Relaxed structures: La2TiMnS6

In La2TiMnS6, every Ti atom was replaced by V, Cr or Ni. Each began in the structure of La2TiMnS6, and the atoms and the lattice relaxed within its symmetry.

La2CrMnS6 (Fm-3m), held on the lattice of La2TiMnS6, spin-polarized, relaxed in PBEsol (VASP):
{"group": "Fm-3m", "cell": {"a": 9.193}, "sites": [["Cr", "4a", 0, 0, 0], ["La", "8c", 0.25, 0.25, 0.25], ["Mn", "4b", 0, 0, 0.5], ["S", "24e", 0, 0, 0.2505]]}
